Relaxed structures from a DFT study of interstitial Ru in As2Te3 (C2/m)

They can include metastable forms and reference structures, such as a clean host or a free molecule. Learned potentials proposed many of the starting structures, and made any amorphous part.

A periodic cell (As40RuTe60, charge +4), relaxed in r2SCAN+rVV10:
101
Lattice="-14.6132 0 -0.0479 -6.4507 10.0542 -9.9761 -6.4507 -10.0542 -9.9761" pbc="T T T"
Te -14.781 -0.089 -19.509
As -17.331 0.078 -18.561
Te -20.06 0.089 -17.242
Te -12.688 -2.032 -17.008
Te -12.628 2.019 -16.992
Te -16.482 1.945 -16.575
Te -23.729 -0.063 -16.531
Te -16.848 -2.547 -16.364
As -19.364 -1.988 -15.741
As -18.961 2.045 -15.625
As -11.577 -3.983 -15.489
As -11.589 -0.008 -15.5
As -11.532 4.063 -15.464
As -22.61 -1.973 -14.608
As -15.275 -0.172 -14.453
As -22.454 2.027 -14.479
As -15.206 3.994 -14.454
As -14.686 -4.325 -14.389
Te -10.357 -2.147 -13.367
Te -10.273 2.006 -13.379
Te -17.638 4.001 -13.416
Te -10.234 6.072 -13.358
Te -17.662 -0.09 -13.313
Te -10.094 -6.153 -13.239
Te -18.009 -3.98 -12.997
Te -21.445 -0.043 -12.992
Te -14.148 1.874 -13.019
Te -21.222 -4.043 -12.931
Te -14.17 -2.158 -12.878
Te -21.388 4.019 -12.899
Te -14.143 6.039 -12.917
Te -13.824 -6.051 -12.564
As -9.289 -0.063 -11.481
As -16.72 1.912 -11.53
As -9.388 3.968 -11.488
As -16.729 6.025 -11.527
As -9.32 8.184 -11.384
As -9.147 -7.963 -11.296
As -16.671 -5.902 -11.288
As -9.266 -4.064 -11.299
As -16.679 -1.98 -11.287
Te -12.026 3.959 -10.612
Te -11.918 -0.036 -10.378
Te -19.233 1.996 -10.364
Te -11.918 8.091 -10.418
Te -11.742 -8.065 -10.264
Te -19.156 -6.082 -10.255
Te -11.8 -4.032 -10.27
Te -19.273 6.037 -10.323
Te -19.237 -1.969 -10.223
Te -8.387 1.916 -9.864
Te -15.718 4.077 -9.814
Te -15.778 8.117 -9.796
Te -15.695 -8.008 -9.65
Te -8.337 -1.965 -9.656
Te -15.705 0.042 -9.692
Te -8.28 -5.991 -9.552
Te -15.666 -3.94 -9.54
Te -8.59 5.819 -9.357
As -11.026 2.022 -8.852
As -11.303 6.067 -8.815
As -18.216 4.026 -8.717
As -18.263 0.057 -8.561
As -18.332 7.998 -8.577
As -18.249 -7.977 -8.532
As -10.878 -5.948 -8.474
As -18.225 -3.912 -8.482
As -10.876 -1.869 -8.538
Te -13.923 6.174 -7.408
Te -13.447 2.194 -7.242
Te -9.446 3.9 -7.154
Te -13.459 -5.955 -7.14
Te -6.197 0.022 -7.101
Te -6.186 4.026 -7.135
Te -6.198 -3.985 -7.016
Te -13.452 -1.826 -7.018
Te -9.947 0.19 -6.752
Te -17.32 -1.98 -6.66
Te -17.284 -6.012 -6.631
Te -9.963 -3.948 -6.61
Te -17.305 2.018 -6.636
Te -17.319 5.981 -6.631
As -12.887 4.367 -5.714
As -12.335 0.255 -5.615
As -5.154 2.042 -5.617
As -12.376 -3.857 -5.526
As -5.132 -1.983 -5.537
Ru -10.52 5.046 -5.205
As -15.943 -3.999 -4.417
As -8.701 -1.948 -4.424
As -15.804 0 -4.363
As -15.783 3.957 -4.378
As -8.224 2.079 -4.258
Te -10.779 2.626 -3.854
Te -11.166 -1.891 -3.482
Te -3.646 -0.017 -3.251
Te -14.834 -2.03 -2.855
Te -14.718 1.964 -2.854
Te -7.573 -0.025 -2.787
As -10.24 0.064 -1.327
Te -12.779 -0.002 -0.255

A periodic cell (As20RuTe30), relaxed in r2SCAN+rVV10:
51
Lattice="-0.8559 0 9.9521 7.3066 -10.0542 0.0239 7.3066 10.0542 0.0239" pbc="T T T"
Te 5.378 -6.066 0.328
Te 5.377 2.047 0.33
Te 5.45 -2.006 0.412
Te 12.672 0.007 0.413
Te 5.371 6.039 0.386
As 10.099 -4.042 1.236
As 10.095 0.014 1.246
As 2.796 2.007 1.231
As 10.105 4.031 1.255
As 3.094 -2.011 1.604
Te 7.423 -4.016 2.749
Te 7.421 -0.009 2.758
Te 7.507 -8.059 2.856
Te 7.511 4.051 2.862
Te 10.837 -2.018 3.111
Te 3.704 4.074 3.342
Te 10.999 1.96 3.369
Te 7.244 8.055 3.359
Te 3.729 -4.051 3.457
Te 3.729 0.038 3.46
As 8.506 -5.962 4.229
As 8.435 -2.015 4.223
As 8.5 1.941 4.235
As 1.29 0.127 4.405
As 8.598 5.921 4.428
Ru 12.588 -2.013 5.049
As 4.969 5.666 5.329
As 12.251 0.361 5.359
As 5.483 -6.042 5.845
As 5.182 -2.006 5.763
As 5.497 2.02 5.853
Te 2.976 2.047 6.545
Te 10.048 -3.975 6.623
Te 10.022 -0.034 6.635
Te 10.271 3.996 6.566
Te 2.731 -2.006 6.684
Te 6.338 -8.187 7.249
Te 6.355 4.159 7.262
Te 6.499 8.053 7.328
Te 6.256 -3.963 7.351
Te 6.261 -0.064 7.359
As 3.585 -4.057 8.548
As 11.239 -2.004 8.484
As 10.963 1.982 8.539
As 3.672 4.05 8.514
As 3.587 0.037 8.551
Te 8.347 -6.151 9.436
Te 8.338 2.127 9.446
Te 8.402 -2.015 9.497
Te 1.042 -0.017 9.641
Te 8.347 6.052 9.669

A periodic cell (As20RuTe30), relaxed in r2SCAN+rVV10:
51
Lattice="-0.8559 0 9.9521 7.3066 -10.0542 0.0239 7.3066 10.0542 0.0239" pbc="T T T"
Te 5.432 -6.02 0.426
Te 5.368 -1.978 0.355
Te 12.679 -0.036 0.372
Te 5.377 2.007 0.402
Te 5.377 6.033 0.421
As 2.774 -2.002 1.208
As 2.767 1.952 1.19
As 10.098 -4.05 1.295
As 10.097 -0.021 1.264
As 10.39 4.059 1.655
Te 7.399 -8.048 2.743
Te 7.414 -4.029 2.787
Te 7.552 0.034 2.939
Te 7.486 8.023 2.877
Te 3.521 3.949 3.114
Te 3.685 0.012 3.33
Te 11.025 -2.079 3.432
Te 7.252 4.038 3.4
Te 3.699 -3.968 3.455
Te 11.079 2 3.514
As 8.421 -6.06 4.221
As 1.192 0.068 4.2
As 8.528 -2.107 4.282
As 8.647 1.922 4.488
As 8.57 6.171 4.463
Ru 5.271 3.91 5.051
As 5.074 1.523 5.286
As 4.844 6.297 5.375
As 5.146 -6.084 5.736
As 12.711 -0.032 5.832
As 5.553 -2.031 5.895
Te 3.022 -1.986 6.536
Te 2.884 2.123 6.532
Te 10.216 -0.028 6.608
Te 9.925 -4.04 6.719
Te 10.027 4.018 6.735
Te 6.259 7.855 7.201
Te 6.222 -8.023 7.316
Te 6.415 0.067 7.347
Te 6.232 -4.137 7.387
Te 6.476 4.019 7.353
As 3.719 0.018 8.534
As 3.97 4.036 8.495
As 3.586 -4.001 8.556
As 10.931 -2.057 8.569
As 10.87 1.952 8.597
Te 1.042 -0.111 9.368
Te 8.378 -6.044 9.521
Te 8.306 -1.939 9.525
Te 8.334 2.009 9.697
Te 8.336 6.004 9.689

A periodic cell (As20RuTe30), relaxed in r2SCAN+rVV10:
51
Lattice="-0.8559 0 9.9521 7.3066 -10.0542 0.0239 7.3066 10.0542 0.0239" pbc="T T T"
Te 5.274 -6.094 0.305
Te 5.481 1.952 0.397
Te 5.44 -2.001 0.501
Te 12.458 -0.044 0.532
Te 5.369 5.982 0.536
As 2.914 1.974 1.301
As 10.046 4.134 1.32
As 2.9 -1.808 1.446
As 10.116 -4.187 1.475
As 9.996 -0.21 1.736
Te 7.39 -8.104 2.613
Te 7.288 -4.2 2.609
Te 7.403 8.135 2.714
Te 7.506 4.155 2.909
Te 3.67 -3.988 3.375
Te 7.196 -0.121 3.412
Te 11.2 1.967 3.414
Te 10.741 -2.189 3.538
Te 3.588 0.022 3.461
Te 3.522 3.956 3.491
As 8.296 -6.149 4.152
As 1.041 0.048 4.195
As 8.191 -2.387 4.312
As 8.506 6.245 4.257
As 8.959 2.581 4.564
As 5.807 2.553 5.498
As 5.051 -2.291 5.61
As 5.09 -6.168 5.67
As 12.325 0.026 5.695
Ru 7.602 1.023 5.704
As 5.54 6.113 5.981
Te 3.338 1.966 6.468
Te 10.297 -4.099 6.64
Te 9.889 4.089 6.619
Te 2.67 -1.996 6.683
Te 9.843 -0.136 6.701
Te 6.109 -4.191 7.125
Te 6.088 -8.121 7.158
Te 6.34 -0.602 7.305
Te 6.201 8.232 7.385
Te 6.533 4.174 7.535
As 3.798 0.069 8.353
As 3.749 3.935 8.544
As 3.611 -3.887 8.715
As 10.813 -2.163 8.726
As 10.648 1.86 8.727
Te 8.472 -6.13 9.5
Te 1.119 0.031 9.553
Te 8.337 6.151 9.681
Te 8.283 -2.151 9.775
Te 8.193 1.947 9.813

A periodic cell (As40RuTe60), relaxed in r2SCAN+rVV10:
101
Lattice="-14.6132 0 -0.0479 -6.4507 10.0542 -9.9761 -6.4507 -10.0542 -9.9761" pbc="T T T"
Te -14.927 0.015 -19.556
As -17.435 0.042 -18.41
Te -12.627 2.03 -17.105
Te -12.63 -1.963 -17.04
Te -16.482 -2.074 -16.595
Te -20.117 -0.096 -16.608
Te -23.75 0.009 -16.596
Te -16.318 2.082 -16.609
As -18.942 -2.246 -15.601
As -11.595 4.064 -15.622
As -11.562 -4.037 -15.537
As -11.584 0.029 -15.534
As -18.563 2.653 -15.381
As -21.802 2.438 -14.648
As -22.457 -2.21 -14.48
As -15.143 0.029 -14.467
As -15.099 -4.052 -14.378
As -15.034 4.09 -14.41
Ru -19.917 1.073 -14.274
Te -9.689 1.99 -13.492
Te -10.317 -6.067 -13.356
Te -10.261 -2.035 -13.355
Te -17.521 4.192 -13.418
Te -17.499 -4.09 -13.282
Te -17.584 -0.025 -13.324
Te -10.146 6.043 -13.337
Te -21.378 -4.175 -12.987
Te -14.022 2.017 -12.963
Te -14.043 -1.987 -12.931
Te -13.975 6.056 -12.859
Te -13.983 -6.034 -12.824
Te -21.114 4.261 -12.814
Te -21.211 -0.558 -12.725
As -9.16 0.04 -11.584
As -9.199 3.996 -11.471
As -16.582 -6.047 -11.375
As -9.31 -4.025 -11.41
As -16.617 -2.105 -11.394
As -16.654 1.948 -11.445
As -9.409 -8.061 -11.332
As -9.384 8.029 -11.346
As -16.567 6.195 -11.233
Te -11.814 0.045 -10.408
Te -19.186 1.993 -10.407
Te -11.748 3.987 -10.43
Te -19.144 -6.035 -10.333
Te -11.847 -3.977 -10.336
Te -19.157 -2.071 -10.328
Te -19.134 6.09 -10.3
Te -11.89 8.034 -10.257
Te -11.907 -8.01 -10.22
Te -8.371 -6.03 -9.697
Te -8.33 -2.06 -9.664
Te -15.679 0.033 -9.731
Te -8.269 1.977 -9.725
Te -15.671 4.021 -9.686
Te -15.627 -8.038 -9.593
Te -15.625 -4.012 -9.628
Te -8.32 6.07 -9.636
Te -15.641 8.117 -9.564
As -10.843 -1.887 -8.671
As -10.816 1.982 -8.704
As -18.189 -7.976 -8.561
As -10.884 -5.891 -8.587
As -18.187 -4.033 -8.574
As -18.218 -0.044 -8.63
As -18.228 4.025 -8.636
As -10.836 5.97 -8.613
As -18.216 8.151 -8.491
Te -6.198 -4.004 -7.155
Te -13.503 -1.859 -7.171
Te -13.485 2.02 -7.228
Te -13.523 5.921 -7.226
Te -13.462 -5.781 -7.076
Te -6.201 -0.032 -7.143
Te -6.214 4.023 -7.112
Te -17.324 -5.987 -6.687
Te -9.947 -3.902 -6.668
Te -17.293 -1.999 -6.7
Te -9.941 0.03 -6.688
Te -17.319 1.982 -6.712
Te -17.318 5.988 -6.669
Te -9.953 3.998 -6.644
As -12.396 0.094 -5.684
As -12.432 3.973 -5.711
As -12.375 -3.742 -5.624
As -5.119 -1.988 -5.621
As -5.123 2.011 -5.62
As -16.037 3.893 -4.45
As -15.997 0.02 -4.388
As -15.834 -3.873 -4.346
As -8.618 -1.971 -4.35
As -8.584 2.008 -4.34
Te -3.837 -0.014 -3.356
Te -11.058 -1.938 -3.338
Te -11.026 2.027 -3.32
Te -14.92 1.986 -2.885
Te -14.875 -1.896 -2.825
Te -7.534 0.006 -2.818
As -10.177 0.083 -1.382
Te -12.714 0.043 -0.314

A periodic cell (As20RuTe30, charge -2), relaxed in r2SCAN+rVV10:
51
Lattice="-0.8559 0 9.9521 7.3066 -10.0542 0.0239 7.3066 10.0542 0.0239" pbc="T T T"
Te 5.423 -6.069 0.248
Te 5.417 -2.043 0.315
Te 5.531 2.055 0.324
Te 12.341 0.082 0.545
Te 5.239 6.024 0.48
As 2.796 -1.956 1.187
As 9.832 -4.113 1.435
As 9.7 0.014 1.443
As 3.02 2.016 1.507
As 10.388 4.025 1.66
Te 7.466 8.064 2.572
Te 7.681 -8.098 2.673
Te 7.347 -4.298 2.818
Te 7.166 0.023 2.773
Te 7.572 4.097 2.894
Te 3.728 -3.955 3.342
Te 11.582 2.06 3.271
Te 10.776 -1.955 3.411
Te 3.705 -0.063 3.358
Te 3.68 4.066 3.36
Ru 9.56 0.56 3.913
As 1.2 -0.086 4.116
As 8.506 6.174 4.186
As 8.504 -6.104 4.291
As 8.339 -1.668 4.383
As 8.343 2.343 4.829
As 4.971 -6.283 5.369
As 5.509 -2.05 5.835
As 5.623 2.083 5.775
As 12.627 -0.217 5.868
As 5.435 6.144 5.924
Te 9.851 3.959 6.421
Te 10.201 -4.049 6.531
Te 2.972 -1.974 6.516
Te 10.051 -0.083 6.488
Te 3.014 2.043 6.552
Te 6.166 -8.047 7.017
Te 6.4 -4.086 7.219
Te 6.47 0.058 7.326
Te 6.362 4.122 7.411
Te 6.412 8.071 7.535
As 3.696 0.136 8.497
As 3.52 4.029 8.498
As 3.684 -3.919 8.566
As 10.709 1.993 8.622
As 10.749 -2.12 8.843
Te 8.154 -2.269 9.453
Te 1.128 0.11 9.492
Te 8.319 -6.14 9.605
Te 8.421 6.04 9.588
Te 8.233 2.093 9.676

A periodic cell (As40RuTe60, charge -2), relaxed in r2SCAN+rVV10:
101
Lattice="-14.6132 0 -0.0479 -6.4507 10.0542 -9.9761 -6.4507 -10.0542 -9.9761" pbc="T T T"
Te -14.967 -0.029 -19.504
As -17.774 0.041 -18.502
Te -20.275 -0.127 -17.282
Te -12.617 -2.007 -17.058
Te -12.468 2.027 -17.086
Te -15.978 2.03 -16.673
Te -16.622 -2.019 -16.556
Te -23.682 -0.027 -16.61
Ru -17.984 0.513 -16.013
As -11.533 -4.044 -15.547
As -19.041 -1.741 -15.511
As -11.511 0 -15.545
As -11.413 4.056 -15.497
As -19.273 2.246 -15.177
As -15.313 3.807 -14.681
As -22.39 -2.05 -14.391
As -15.073 -4.037 -14.321
As -14.982 -0.139 -14.299
As -22.275 2.015 -14.322
Te -17.677 3.922 -13.534
Te -17.492 -0.058 -13.412
Te -10.216 6.026 -13.371
Te -10.253 -6.042 -13.329
Te -17.509 -4.078 -13.288
Te -10.209 -2.018 -13.322
Te -10.184 2.004 -13.333
Te -14.045 2.005 -12.981
Te -13.977 -6.043 -12.885
Te -21.315 -4.063 -12.87
Te -21.283 -0.044 -12.851
Te -14.003 6.029 -12.858
Te -13.939 -2.1 -12.755
Te -21.338 4.06 -12.778
As -16.616 2.002 -11.458
As -16.602 -6.073 -11.418
As -9.315 -4.071 -11.357
As -16.608 -2.133 -11.373
As -9.305 0.002 -11.414
As -9.351 4.049 -11.359
As -16.556 6.066 -11.446
As -9.401 8.048 -11.251
As -9.36 -8.108 -11.243
Te -11.979 7.853 -10.488
Te -19.168 1.991 -10.363
Te -19.115 -6.059 -10.294
Te -11.823 -4.054 -10.258
Te -19.137 -2.047 -10.314
Te -11.844 0.012 -10.338
Te -11.908 3.98 -10.301
Te -19.17 6.056 -10.33
Te -11.91 -7.934 -10.219
Te -15.562 -8.088 -9.691
Te -15.613 -4.016 -9.656
Te -8.343 -2.024 -9.67
Te -15.658 0.035 -9.719
Te -15.662 3.973 -9.74
Te -15.658 7.942 -9.719
Te -8.297 -6.029 -9.641
Te -8.346 2.035 -9.647
Te -8.445 6.044 -9.596
As -10.894 -1.989 -8.647
As -18.185 0.023 -8.605
As -18.2 4.032 -8.648
As -11.13 6.036 -8.595
As -18.212 8.027 -8.59
As -18.132 -8.053 -8.55
As -18.164 -4.028 -8.549
As -10.862 2.029 -8.546
As -10.78 -6.045 -8.387
Te -13.482 -1.98 -7.17
Te -13.506 1.916 -7.162
Te -13.635 5.812 -7.222
Te -13.436 -5.939 -7.101
Te -6.162 0.002 -7.091
Te -6.182 4.028 -7.09
Te -6.114 -4.032 -7.046
Te -17.165 -6.032 -6.675
Te -17.248 -1.989 -6.659
Te -17.266 2.011 -6.676
Te -17.267 6 -6.67
Te -9.93 -3.968 -6.616
Te -9.951 0 -6.644
Te -10.058 4.038 -6.629
As -12.405 -0.02 -5.65
As -12.557 3.975 -5.701
As -12.403 -3.927 -5.619
As -5.06 -1.971 -5.555
As -5.075 2.026 -5.581
As -15.918 -4.001 -4.388
As -8.621 1.99 -4.396
As -15.961 3.965 -4.368
As -8.543 -2.063 -4.326
As -15.969 -0.013 -4.346
Te -11.027 -2.013 -3.378
Te -3.82 0.012 -3.322
Te -11.046 2.007 -3.322
Te -14.856 -2.002 -2.868
Te -7.518 0.046 -2.854
Te -14.878 1.98 -2.847
As -10.152 0.032 -1.432
Te -12.695 0.015 -0.333

A periodic cell (As20RuTe30, charge -2), relaxed in r2SCAN+rVV10:
51
Lattice="-0.8559 0 9.9521 7.3066 -10.0542 0.0239 7.3066 10.0542 0.0239" pbc="T T T"
Te 5.484 -5.955 0.394
Te 5.467 -2.106 0.399
Te 5.498 6.029 0.379
Te 12.839 -0.032 0.472
Te 5.513 2.024 0.48
As 9.988 -0.027 1.331
As 2.701 2.032 1.305
As 2.908 -2.011 1.494
As 10.235 4.034 1.527
As 10.36 -4.024 1.654
Te 7.372 -8.076 2.526
Te 7.412 0.042 2.557
Te 7.607 4.116 2.892
Te 7.576 7.948 2.878
Te 7.58 -4.03 3.016
Te 3.857 -4.017 3.42
Te 3.594 0.083 3.45
Te 3.803 4.057 3.438
Te 11.126 -2.069 3.485
Te 10.95 1.93 3.452
As 1.046 0.122 4.122
As 8.41 1.894 4.172
As 8.678 -5.95 4.517
As 8.697 -2.125 4.546
As 8.739 6.035 4.477
As 5.301 6.044 5.371
As 5.043 -6.123 5.657
As 5.105 -1.947 5.692
As 12.61 -0.019 5.833
As 5.366 2.021 5.84
Te 9.117 -4.055 6.534
Te 2.647 -1.927 6.648
Te 10.069 -0.066 6.58
Te 2.827 2.074 6.557
Te 9.907 3.939 6.673
Te 6.311 4.152 7.116
Te 6.296 7.922 7.103
Te 6.291 -7.992 7.192
Te 5.875 -4.046 7.187
Te 6.332 -0.076 7.245
Ru 4.163 6.049 7.559
As 3.356 -4.019 8.369
As 10.684 -1.883 8.534
As 3.41 3.903 8.523
As 3.861 0.044 8.878
As 11.162 1.954 8.912
Te 8.273 -5.974 9.607
Te 8.252 -2.084 9.627
Te 1.204 -0.023 9.645
Te 8.508 2.023 9.689
Te 8.205 6.033 9.799

A periodic cell (As40RuTe60, charge -2), relaxed in r2SCAN+rVV10:
101
Lattice="-14.6132 0 -0.0479 -6.4507 10.0542 -9.9761 -6.4507 -10.0542 -9.9761" pbc="T T T"
Te -14.759 0.115 -19.521
As -17.303 -0.03 -18.606
Te -12.693 1.919 -17.159
Te -19.983 -0.016 -17.137
Te -12.673 -2.041 -17.049
Te -16.446 -2.03 -16.676
Te -23.775 -0.016 -16.656
Te -16.473 1.992 -16.601
As -18.894 -2.018 -15.656
As -11.621 0.051 -15.613
As -18.917 2.011 -15.594
As -11.575 -4.017 -15.539
As -11.504 4.102 -15.379
As -15.254 3.968 -14.469
As -22.412 -2.023 -14.391
As -15.133 -0.051 -14.392
As -22.393 1.971 -14.413
As -15.115 -4.034 -14.336
Te -17.563 -4.026 -13.356
Te -17.57 -0.036 -13.365
Te -10.232 2.002 -13.356
Te -17.666 3.986 -13.393
Te -10.975 6.034 -13.445
Te -10.241 -6.042 -13.335
Te -10.231 -2 -13.338
Te -21.241 4.013 -13.016
Te -21.337 -4.038 -12.893
Te -21.305 -0.025 -12.895
Te -14.072 2.003 -12.939
Te -14.293 6.031 -12.874
Te -14.036 -6.033 -12.848
Te -14.036 -2.021 -12.85
Ru -8.585 6.032 -12.504
As -9.367 3.963 -11.488
As -16.735 6.04 -11.491
As -9.376 8.096 -11.481
As -16.664 -6.061 -11.374
As -9.335 -4.031 -11.428
As -16.658 -2.025 -11.376
As -16.638 1.973 -11.428
As -9.261 -8.054 -11.303
As -9.234 -0.012 -11.303
Te -19.19 1.975 -10.354
Te -11.874 4.025 -10.399
Te -11.891 8.047 -10.384
Te -11.851 -8.034 -10.318
Te -19.195 -6.019 -10.293
Te -11.869 -4.008 -10.314
Te -19.189 -2.034 -10.302
Te -11.822 0.004 -10.325
Te -19.316 6.032 -10.28
Te -15.694 -8.069 -9.688
Te -8.355 -6 -9.65
Te -8.332 -2.059 -9.656
Te -15.691 0.019 -9.695
Te -15.722 4.048 -9.742
Te -8.315 6.044 -9.689
Te -15.712 8.009 -9.742
Te -15.698 -4.026 -9.633
Te -8.271 1.904 -9.565
As -10.886 6.049 -8.704
As -18.322 -8.087 -8.58
As -10.921 -6.036 -8.596
As -10.895 -1.983 -8.597
As -18.312 0.049 -8.594
As -10.823 2.062 -8.641
As -18.263 4.071 -8.622
As -18.254 8.014 -8.606
As -18.239 -4.019 -8.527
Te -13.509 -6.044 -7.178
Te -13.5 -1.97 -7.202
Te -6.25 0.083 -7.201
Te -13.529 2.05 -7.199
Te -13.543 6.035 -7.176
Te -6.229 4.062 -7.073
Te -6.196 -4.007 -6.97
Te -17.331 2.004 -6.671
Te -9.983 4.05 -6.693
Te -17.315 6.021 -6.702
Te -17.279 -6.007 -6.568
Te -10.007 -4.024 -6.62
Te -17.258 -2.054 -6.569
Te -10 0.023 -6.612
As -12.461 -4.001 -5.654
As -12.475 0.051 -5.676
As -5.195 1.969 -5.653
As -12.437 4.052 -5.694
As -5.04 -2.07 -5.408
As -15.818 -4.041 -4.796
As -8.817 -1.986 -4.501
As -15.977 0.018 -4.44
As -8.685 2.035 -4.409
As -15.973 4 -4.418
Te -11.214 -1.982 -3.396
Te -3.803 0.011 -3.369
Te -11.12 2.038 -3.377
Te -14.804 -2.032 -3.03
Te -7.623 -0.013 -2.962
Te -14.876 2.007 -2.913
As -10.193 0.019 -1.45
Te -12.741 0.02 -0.373

A periodic cell (As20RuTe30, charge -2), relaxed in r2SCAN+rVV10:
51
Lattice="-0.8559 0 9.9521 7.3066 -10.0542 0.0239 7.3066 10.0542 0.0239" pbc="T T T"
Te 5.461 -6.09 0.398
Te 5.496 -2.013 0.449
Te 12.539 0.002 0.39
Te 5.455 2.071 0.395
Te 5.239 6.034 0.36
As 2.716 -2.011 1.35
As 9.431 -4.015 1.482
Ru 7.994 -2.006 1.473
As 9.429 0.002 1.492
As 2.94 1.977 1.451
As 10.248 4.058 1.475
Te 7.512 8.044 2.595
Te 7.632 -8.021 2.973
Te 7.632 4 2.974
Te 7.291 -4.22 3.053
Te 7.282 0.203 3.054
Te 3.661 -3.946 3.313
Te 3.654 -0.075 3.317
Te 11.242 2.075 3.428
Te 3.939 3.957 3.401
Te 11.457 -2.01 3.545
As 8.704 -2.011 3.934
As 1.204 -0.066 4.246
As 8.516 6.101 4.267
As 8.995 -6.301 4.715
As 8.991 2.28 4.714
As 12.4 -0.121 5.536
As 5.088 6.155 5.511
As 5.109 -6.156 5.557
As 5.111 2.128 5.553
As 5.449 -2.016 5.831
Te 2.616 1.917 6.493
Te 9.915 4.109 6.515
Te 9.972 -4.022 6.572
Te 2.966 -2.012 6.625
Te 9.982 -0.005 6.571
Te 6.172 -7.997 7.11
Te 6.169 3.973 7.106
Te 6.185 8.043 7.078
Te 6.335 -4.149 7.208
Te 6.336 0.118 7.204
As 10.819 1.829 8.583
As 3.514 4.203 8.557
As 3.782 -3.994 8.684
As 10.911 -2.007 8.737
As 3.782 -0.027 8.689
Te 8.115 -2.01 9.009
Te 1.136 0.052 9.549
Te 8.226 -6.002 9.621
Te 8.225 1.979 9.62
Te 8.442 5.977 9.576

A periodic cell (As20RuTe30, charge -1, atomic moments summing to 0.6 μB), relaxed in r2SCAN+rVV10:
51
Lattice="-0.8559 0 9.9521 7.3066 -10.0542 0.0239 7.3066 10.0542 0.0239" pbc="T T T"
Te 5.468 -6.017 0.293
Te 5.432 -2.045 0.325
Te 5.519 2.008 0.339
Te 5.395 6.053 0.282
Te 12.453 0.012 0.478
As 9.847 0.016 1.124
As 2.871 -2.037 1.223
As 2.97 1.931 1.397
As 10.189 -4.153 1.463
As 10.375 3.987 1.652
Te 7.443 7.995 2.533
Te 7.573 -7.96 2.584
Te 7.527 4.049 2.628
Te 7.591 -3.991 2.796
Te 6.897 0.035 2.911
Te 11.423 2.015 3.325
Te 3.767 4.017 3.309
Te 3.664 -3.991 3.381
Te 11.197 -2.071 3.48
Te 3.534 -0.018 3.474
Ru 9.513 0.154 3.516
As 1.009 -0.015 4.045
As 8.428 6.066 4.123
As 8.59 -6.031 4.209
As 7.984 1.946 4.254
As 8.751 -2.072 4.418
As 5.077 -6.195 5.493
As 12.584 -0.044 5.693
As 5.622 -2.06 5.814
As 5.407 2.024 5.831
As 5.141 6.12 5.752
Te 10.009 0.091 6.291
Te 3.07 -2.004 6.471
Te 2.882 2.014 6.593
Te 10.003 4.01 6.624
Te 9.972 -4.091 6.674
Te 6.224 -8.023 7.069
Te 6.397 -4.197 7.205
Te 6.212 8.077 7.226
Te 6.485 0.023 7.327
Te 6.301 4.105 7.253
As 3.61 -4.04 8.407
As 3.571 3.945 8.507
As 3.776 -0.03 8.557
As 10.877 2.128 8.614
As 10.804 -2.082 8.659
Te 1.175 0.017 9.513
Te 8.43 6.048 9.549
Te 8.393 -6.104 9.642
Te 8.199 -2.158 9.574
Te 8.298 2.172 9.6

A periodic cell (As40RuTe60, charge -1, atomic moments summing to 0.7 μB), relaxed in r2SCAN+rVV10:
101
Lattice="-14.6132 0 -0.0479 -6.4507 10.0542 -9.9761 -6.4507 -10.0542 -9.9761" pbc="T T T"
Te -14.835 -0.012 -19.573
As -17.489 -0.005 -18.711
Te -20.481 0.024 -17.221
Te -12.641 -2.024 -17.08
Te -12.529 2.049 -17.103
Te -23.752 -0.032 -16.559
Te -16.061 1.98 -16.591
Te -16.315 -2.11 -16.483
Ru -17.972 0.136 -16.339
As -11.542 -4.026 -15.592
As -11.606 0.003 -15.563
As -19.57 1.885 -15.637
As -18.784 -2.078 -15.529
As -11.469 4.039 -15.547
As -15.261 3.803 -14.588
As -22.413 -2.02 -14.434
As -22.434 1.976 -14.402
As -15.062 -4.034 -14.275
As -14.935 -0.088 -14.341
Te -17.473 0.024 -13.559
Te -17.594 3.948 -13.395
Te -10.212 -6.045 -13.303
Te -17.51 -4.075 -13.272
Te -10.226 -2.039 -13.318
Te -10.272 2.006 -13.302
Te -10.254 6.045 -13.326
Te -21.289 -4.038 -12.916
Te -21.318 -0.03 -12.916
Te -14.013 2.017 -12.905
Te -21.366 4.016 -12.894
Te -13.964 -6.091 -12.816
Te -14.019 6.026 -12.838
Te -13.964 -2.075 -12.748
As -16.591 5.957 -11.544
As -9.298 -8.033 -11.357
As -16.605 -6.062 -11.428
As -9.282 -4.049 -11.367
As -16.618 -2.052 -11.405
As -9.319 -0.023 -11.407
As -16.596 2.013 -11.448
As -9.327 4 -11.411
As -9.301 8.037 -11.35
Te -19.16 1.999 -10.362
Te -19.166 6.031 -10.359
Te -11.877 -7.996 -10.293
Te -19.133 -6.053 -10.31
Te -11.801 -4.083 -10.27
Te -19.16 -2.012 -10.33
Te -11.851 -0.01 -10.301
Te -11.867 4.032 -10.292
Te -11.932 7.994 -10.333
Te -15.592 -8.068 -9.707
Te -8.275 -6.038 -9.656
Te -15.653 -3.982 -9.706
Te -8.342 -2.015 -9.652
Te -15.647 0.013 -9.686
Te -8.347 2.016 -9.677
Te -15.659 3.991 -9.747
Te -8.341 6.022 -9.674
Te -15.665 7.984 -9.729
As -18.217 4.028 -8.654
As -18.138 -8.052 -8.576
As -18.204 -4.007 -8.6
As -10.893 -2.007 -8.599
As -18.182 0.026 -8.613
As -10.872 2.025 -8.566
As -10.894 6.008 -8.59
As -18.172 7.996 -8.644
As -10.769 -6.061 -8.451
Te -13.459 -6.004 -7.241
Te -13.485 6.066 -7.207
Te -6.151 -4.027 -7.073
Te -13.483 -2.016 -7.127
Te -6.177 0.014 -7.097
Te -13.495 2.016 -7.146
Te -6.185 4.024 -7.111
Te -17.197 -6.008 -6.675
Te -17.266 -1.996 -6.665
Te -9.969 0.006 -6.65
Te -17.268 2.009 -6.677
Te -17.264 5.998 -6.69
Te -9.958 -4.03 -6.621
Te -9.994 4.039 -6.649
As -12.454 4.056 -5.672
As -12.42 -4.047 -5.638
As -5.08 -1.983 -5.581
As -12.402 0.008 -5.634
As -5.083 2.017 -5.598
As -15.983 -4.023 -4.42
As -15.969 -0.001 -4.423
As -8.61 1.987 -4.363
As -15.934 4.003 -4.402
As -8.576 -2.05 -4.338
Te -11.06 -2.017 -3.393
Te -11.063 2.015 -3.364
Te -3.789 0.016 -3.341
Te -14.892 -1.999 -2.896
Te -7.542 0.001 -2.862
Te -14.863 1.992 -2.903
As -10.147 -0.016 -1.408
Te -12.697 0.007 -0.328
